Relaxed structures: CoZn6Pd

Hydrostatic pressure was applied to CoZn6Pd. The atoms and the lattice relaxed at each pressure.

CoZn6Pd (P4/mmm), relaxed in r2SCAN (VASP):
{"group": "P4/mmm", "cell": {"a": 3.763, "c": 7.457}, "sites": [["Co", "1a", 0, 0, 0], ["Pd", "1b", 0, 0, 0.5], ["Zn", "1c", 0.5, 0.5, 0], ["Zn", "1d", 0.5, 0.5, 0.5], ["Zn", "4i", 0, 0.5, 0.2377]]}

CoZn6Pd (P4/mmm), relaxed in PBEsol (VASP):
{"group": "P4/mmm", "cell": {"a": 3.736, "c": 7.455}, "sites": [["Co", "1a", 0, 0, 0], ["Pd", "1b", 0, 0, 0.5], ["Zn", "1c", 0.5, 0.5, 0], ["Zn", "1d", 0.5, 0.5, 0.5], ["Zn", "4i", 0, 0.5, 0.2384]]}

CoZn6Pd (P4/mmm), relaxed in BEEF-vdW (VASP):
{"group": "P4/mmm", "cell": {"a": 3.832, "c": 7.65}, "sites": [["Co", "1a", 0, 0, 0], ["Pd", "1b", 0, 0, 0.5], ["Zn", "1c", 0.5, 0.5, 0], ["Zn", "1d", 0.5, 0.5, 0.5], ["Zn", "4i", 0, 0.5, 0.2375]]}

CoZn6Pd (P4/mmm), at 5 GPa, relaxed in r2SCAN (VASP):
{"group": "P4/mmm", "cell": {"a": 3.721, "c": 7.372}, "sites": [["Co", "1a", 0, 0, 0], ["Pd", "1b", 0, 0, 0.5], ["Zn", "1c", 0.5, 0.5, 0], ["Zn", "1d", 0.5, 0.5, 0.5], ["Zn", "4i", 0, 0.5, 0.2379]]}

CoZn6Pd (P4/mmm), at 5 GPa, relaxed in PBEsol (VASP):
{"group": "P4/mmm", "cell": {"a": 3.695, "c": 7.376}, "sites": [["Co", "1a", 0, 0, 0], ["Pd", "1b", 0, 0, 0.5], ["Zn", "1c", 0.5, 0.5, 0], ["Zn", "1d", 0.5, 0.5, 0.5], ["Zn", "4i", 0, 0.5, 0.2386]]}

CoZn6Pd (P4/mmm), at 5 GPa, relaxed in BEEF-vdW (VASP):
{"group": "P4/mmm", "cell": {"a": 3.78, "c": 7.541}, "sites": [["Co", "1a", 0, 0, 0], ["Pd", "1b", 0, 0, 0.5], ["Zn", "1c", 0.5, 0.5, 0], ["Zn", "1d", 0.5, 0.5, 0.5], ["Zn", "4i", 0, 0.5, 0.2379]]}

CoZn6Pd (P4/mmm), at 10 GPa, relaxed in r2SCAN (VASP):
{"group": "P4/mmm", "cell": {"a": 3.68, "c": 7.319}, "sites": [["Co", "1a", 0, 0, 0], ["Pd", "1b", 0, 0, 0.5], ["Zn", "1c", 0.5, 0.5, 0], ["Zn", "1d", 0.5, 0.5, 0.5], ["Zn", "4i", 0, 0.5, 0.238]]}

CoZn6Pd (P4/mmm), at 10 GPa, relaxed in PBEsol (VASP):
{"group": "P4/mmm", "cell": {"a": 3.66, "c": 7.306}, "sites": [["Co", "1a", 0, 0, 0], ["Pd", "1b", 0, 0, 0.5], ["Zn", "1c", 0.5, 0.5, 0], ["Zn", "1d", 0.5, 0.5, 0.5], ["Zn", "4i", 0, 0.5, 0.2387]]}

CoZn6Pd (P4/mmm), at 10 GPa, relaxed in BEEF-vdW (VASP):
{"group": "P4/mmm", "cell": {"a": 3.738, "c": 7.446}, "sites": [["Co", "1a", 0, 0, 0], ["Pd", "1b", 0, 0, 0.5], ["Zn", "1c", 0.5, 0.5, 0], ["Zn", "1d", 0.5, 0.5, 0.5], ["Zn", "4i", 0, 0.5, 0.2382]]}

CoZn6Pd (P4/mmm), at 15 GPa, relaxed in r2SCAN (VASP):
{"group": "P4/mmm", "cell": {"a": 3.645, "c": 7.268}, "sites": [["Co", "1a", 0, 0, 0], ["Pd", "1b", 0, 0, 0.5], ["Zn", "1c", 0.5, 0.5, 0], ["Zn", "1d", 0.5, 0.5, 0.5], ["Zn", "4i", 0, 0.5, 0.2382]]}

CoZn6Pd (P4/mmm), at 15 GPa, relaxed in PBEsol (VASP):
{"group": "P4/mmm", "cell": {"a": 3.629, "c": 7.245}, "sites": [["Co", "1a", 0, 0, 0], ["Pd", "1b", 0, 0, 0.5], ["Zn", "1c", 0.5, 0.5, 0], ["Zn", "1d", 0.5, 0.5, 0.5], ["Zn", "4i", 0, 0.5, 0.2389]]}

CoZn6Pd (P4/mmm), at 15 GPa, relaxed in BEEF-vdW (VASP):
{"group": "P4/mmm", "cell": {"a": 3.702, "c": 7.366}, "sites": [["Co", "1a", 0, 0, 0], ["Pd", "1b", 0, 0, 0.5], ["Zn", "1c", 0.5, 0.5, 0], ["Zn", "1d", 0.5, 0.5, 0.5], ["Zn", "4i", 0, 0.5, 0.2385]]}

CoZn6Pd (P4/mmm), at 20 GPa, relaxed in r2SCAN (VASP):
{"group": "P4/mmm", "cell": {"a": 3.615, "c": 7.222}, "sites": [["Co", "1a", 0, 0, 0], ["Pd", "1b", 0, 0, 0.5], ["Zn", "1c", 0.5, 0.5, 0], ["Zn", "1d", 0.5, 0.5, 0.5], ["Zn", "4i", 0, 0.5, 0.2385]]}

CoZn6Pd (P4/mmm), at 20 GPa, relaxed in PBEsol (VASP):
{"group": "P4/mmm", "cell": {"a": 3.602, "c": 7.192}, "sites": [["Co", "1a", 0, 0, 0], ["Pd", "1b", 0, 0, 0.5], ["Zn", "1c", 0.5, 0.5, 0], ["Zn", "1d", 0.5, 0.5, 0.5], ["Zn", "4i", 0, 0.5, 0.239]]}

CoZn6Pd (P4/mmm), at 20 GPa, relaxed in BEEF-vdW (VASP):
{"group": "P4/mmm", "cell": {"a": 3.67, "c": 7.3}, "sites": [["Co", "1a", 0, 0, 0], ["Pd", "1b", 0, 0, 0.5], ["Zn", "1c", 0.5, 0.5, 0], ["Zn", "1d", 0.5, 0.5, 0.5], ["Zn", "4i", 0, 0.5, 0.2387]]}
